Relaxed structures: Sr2AuSb

In Sr2AuSb, every Sr atom was replaced by Ca or Ba. Each began in the structure of Sr2AuSb, and the atoms and the lattice relaxed within its symmetry.

Sr2AuSb (Fm-3m), relaxed in optB86b-vdW (VASP):
{"group": "Fm-3m", "cell": {"a": 7.821}, "sites": [["Au", "4a", 0, 0, 0], ["Sb", "4b", 0, 0, 0.5], ["Sr", "8c", 0.25, 0.25, 0.25]]}

Sr2AuSb (Fm-3m), relaxed in MS0 (VASP):
{"group": "Fm-3m", "cell": {"a": 7.889}, "sites": [["Au", "4a", 0, 0, 0], ["Sb", "4b", 0, 0, 0.5], ["Sr", "8c", 0.25, 0.25, 0.25]]}

Sr2AuSb (Fm-3m), relaxed in PBEsol+D3 (SIESTA):
{"group": "Fm-3m", "cell": {"a": 7.74}, "sites": [["Au", "4a", 0, 0, 0], ["Sb", "4b", 0, 0, 0.5], ["Sr", "8c", 0.25, 0.25, 0.25]]}

Ca2AuSb (Fm-3m), relaxed in optB86b-vdW (VASP):
{"group": "Fm-3m", "cell": {"a": 7.443}, "sites": [["Au", "4a", 0, 0, 0], ["Ca", "8c", 0.25, 0.25, 0.25], ["Sb", "4b", 0, 0, 0.5]]}

Ca2AuSb (Fm-3m), relaxed in MS0 (VASP):
{"group": "Fm-3m", "cell": {"a": 7.501}, "sites": [["Au", "4a", 0, 0, 0], ["Ca", "8c", 0.25, 0.25, 0.25], ["Sb", "4b", 0, 0, 0.5]]}

Ca2AuSb (Fm-3m), relaxed in PBEsol+D3 (SIESTA):
{"group": "Fm-3m", "cell": {"a": 7.363}, "sites": [["Au", "4a", 0, 0, 0], ["Ca", "8c", 0.25, 0.25, 0.25], ["Sb", "4b", 0, 0, 0.5]]}

Ba2AuSb (Fm-3m), relaxed in optB86b-vdW (VASP):
{"group": "Fm-3m", "cell": {"a": 8.168}, "sites": [["Au", "4a", 0, 0, 0], ["Ba", "8c", 0.25, 0.25, 0.25], ["Sb", "4b", 0, 0, 0.5]]}

Ba2AuSb (Fm-3m), relaxed in MS0 (VASP):
{"group": "Fm-3m", "cell": {"a": 8.251}, "sites": [["Au", "4a", 0, 0, 0], ["Ba", "8c", 0.25, 0.25, 0.25], ["Sb", "4b", 0, 0, 0.5]]}

Ba2AuSb (Fm-3m), relaxed in PBEsol+D3 (SIESTA):
{"group": "Fm-3m", "cell": {"a": 8.081}, "sites": [["Au", "4a", 0, 0, 0], ["Ba", "8c", 0.25, 0.25, 0.25], ["Sb", "4b", 0, 0, 0.5]]}

Ca2AuSb (Fm-3m), held on the lattice of Sr2AuSb, relaxed in r2SCAN (VASP):
{"group": "Fm-3m", "cell": {"a": 7.89}, "sites": [["Au", "4a", 0, 0, 0], ["Ca", "8c", 0.25, 0.25, 0.25], ["Sb", "4b", 0, 0, 0.5]]}

Ca2AuSb (Fm-3m), held on the lattice of Sr2AuSb, relaxed in PBEsol (Quantum ESPRESSO):
{"group": "Fm-3m", "cell": {"a": 7.761}, "sites": [["Au", "4a", 0, 0, 0], ["Ca", "8c", 0.25, 0.25, 0.25], ["Sb", "4b", 0, 0, 0.5]]}

Ca2AuSb (Fm-3m), held on the lattice of Sr2AuSb, relaxed in optB86b-vdW (VASP):
{"group": "Fm-3m", "cell": {"a": 7.822}, "sites": [["Au", "4a", 0, 0, 0], ["Ca", "8c", 0.25, 0.25, 0.25], ["Sb", "4b", 0, 0, 0.5]]}

Ca2AuSb (Fm-3m), held on the lattice of Sr2AuSb, relaxed in MS0 (VASP):
{"group": "Fm-3m", "cell": {"a": 7.889}, "sites": [["Au", "4a", 0, 0, 0], ["Ca", "8c", 0.25, 0.25, 0.25], ["Sb", "4b", 0, 0, 0.5]]}

Ca2AuSb (Fm-3m), held on the lattice of Sr2AuSb, relaxed in PBEsol+D3 (SIESTA):
{"group": "Fm-3m", "cell": {"a": 7.74}, "sites": [["Au", "4a", 0, 0, 0], ["Ca", "8c", 0.25, 0.25, 0.25], ["Sb", "4b", 0, 0, 0.5]]}
